Relaxed structures: Hg4SSe3

In Hg4SSe3, a fraction x of the Se atoms was replaced by Te. Every composition used one cell of 8 atoms with 3 of these sites, and the atoms and the lattice relaxed.

Hg4SSe3 (Cm), relaxed in SG4 (VASP):
{"group": "Cm", "cell": {"a": 15.89, "b": 4.303, "c": 7.447, "beta": 117.95}, "sites": [["Hg", "2a", 0.0055, 0.5, 0.8412], ["Hg", "2a", 0.244, 0, 0.919], ["Hg", "2a", 0.25, 0.5, 0.4082], ["Hg", "2a", 0.5, 0.5, 0.3311], ["S", "2a", 0.1886, 0.5, 0.0225], ["Se", "2a", 0.1889, 0, 0.5215], ["Se", "2a", 0.4347, 0, 0.1005], ["Se", "2a", 0.44, 0.5, 0.6078]]}

Hg4SSe3 (Cm), relaxed in r2SCAN+SOC (our DFT code):
{"group": "Cm", "cell": {"a": 15.957, "b": 4.311, "c": 7.46, "beta": 117.87}, "sites": [["Hg", "2a", 0.2493, 0, 0.9079], ["Hg", "2a", 0.2559, 0.5, 0.4304], ["Hg", "2a", 0.4942, 0, 0.8302], ["Hg", "2a", 0.5, 0.5, 0.3309], ["S", "2a", 0.3116, 0, 0.6457], ["Se", "2a", 0.0601, 0, 0.7279], ["Se", "2a", 0.0657, 0.5, 0.2315], ["Se", "2a", 0.3116, 0.5, 0.1439]]}

Hg4SSe3 (Cm), relaxed in LDA (SIESTA):
{"group": "Cm", "cell": {"a": 15.83, "b": 4.295, "c": 7.439, "beta": 118.03}, "sites": [["Hg", "2a", 0.0021, 0, 0.3308], ["Hg", "2a", 0.0043, 0.5, 0.8428], ["Hg", "2a", 0.2413, 0, 0.9192], ["Hg", "2a", 0.251, 0.5, 0.4056], ["S", "2a", 0.1874, 0.5, 0.0216], ["Se", "2a", 0.1911, 0, 0.5233], ["Se", "2a", 0.4332, 0, 0.1007], ["Se", "2a", 0.4414, 0.5, 0.6077]]}

Hg4STeSe2 (Cm), relaxed in r2SCAN (our DFT code):
{"group": "Cm", "cell": {"a": 16.262, "b": 4.401, "c": 7.563, "beta": 117.43}, "sites": [["Hg", "2a", 0.0105, 0, 0.6815], ["Hg", "2a", 0.2496, 0.5, 0.0871], ["Hg", "2a", 0.2608, 0, 0.5925], ["Hg", "2a", 0.4769, 0, 0.1416], ["S", "2a", 0.3019, 0, 0.9698], ["Se", "2a", 0.063, 0.5, 0.9048], ["Se", "2a", 0.3211, 0.5, 0.4868], ["Te", "2a", 0.0644, 0, 0.3841]]}

Hg4STeSe2 (Cm), relaxed in SG4 (VASP):
{"group": "Cm", "cell": {"a": 16.135, "b": 4.37, "c": 7.523, "beta": 117.57}, "sites": [["Hg", "2a", 0.0081, 0, 0.6819], ["Hg", "2a", 0.252, 0.5, 0.0862], ["Hg", "2a", 0.2594, 0, 0.5923], ["Hg", "2a", 0.4791, 0, 0.1408], ["S", "2a", 0.3028, 0, 0.97], ["Se", "2a", 0.064, 0.5, 0.9054], ["Se", "2a", 0.3197, 0.5, 0.4856], ["Te", "2a", 0.0632, 0, 0.3861]]}

Hg4STeSe2 (Cm), relaxed in r2SCAN+SOC (our DFT code):
{"group": "Cm", "cell": {"a": 16.215, "b": 4.383, "c": 7.54, "beta": 117.47}, "sites": [["Hg", "2a", 0.0089, 0, 0.6817], ["Hg", "2a", 0.2505, 0.5, 0.0858], ["Hg", "2a", 0.2601, 0, 0.5922], ["Hg", "2a", 0.4781, 0, 0.1418], ["S", "2a", 0.3028, 0, 0.9702], ["Se", "2a", 0.0635, 0.5, 0.9051], ["Se", "2a", 0.3203, 0.5, 0.4857], ["Te", "2a", 0.064, 0, 0.3859]]}

Hg4STeSe2 (Cm), relaxed in LDA (SIESTA):
{"group": "Cm", "cell": {"a": 16.082, "b": 4.36, "c": 7.507, "beta": 117.68}, "sites": [["Hg", "2a", 0.023, 0.5, 0.8635], ["Hg", "2a", 0.241, 0.5, 0.4088], ["Hg", "2a", 0.2455, 0, 0.9125], ["Hg", "2a", 0.4908, 0.5, 0.3144], ["S", "2a", 0.1994, 0.5, 0.0329], ["Se", "2a", 0.1794, 0, 0.5133], ["Se", "2a", 0.4347, 0, 0.0909], ["Te", "2a", 0.438, 0.5, 0.6153]]}

Hg4STe2Se (Cm), relaxed in r2SCAN (our DFT code):
{"group": "Cm", "cell": {"a": 16.516, "b": 4.473, "c": 7.702, "beta": 117.69}, "sites": [["Hg", "2a", 0.2399, 0, 0.5982], ["Hg", "2a", 0.2656, 0.5, 0.0763], ["Hg", "2a", 0.4955, 0.5, 0.6608], ["Hg", "2a", 0.4984, 0, 0.1657], ["S", "2a", 0.3173, 0, 0.9809], ["Se", "2a", 0.0553, 0, 0.39], ["Te", "2a", 0.0707, 0.5, 0.8993], ["Te", "2a", 0.3054, 0.5, 0.477]]}

Hg4STe3 (Cm), relaxed in LDA (SIESTA):
{"group": "Cm", "cell": {"a": 16.558, "b": 4.501, "c": 7.743, "beta": 117.79}, "sites": [["Hg", "2a", 0.0009, 0, 0.6717], ["Hg", "2a", 0.2487, 0, 0.6045], ["Hg", "2a", 0.2647, 0.5, 0.0813], ["Hg", "2a", 0.4855, 0, 0.1435], ["S", "2a", 0.3105, 0, 0.977], ["Te", "2a", 0.0563, 0, 0.3837], ["Te", "2a", 0.0708, 0.5, 0.9038], ["Te", "2a", 0.3108, 0.5, 0.4828]]}
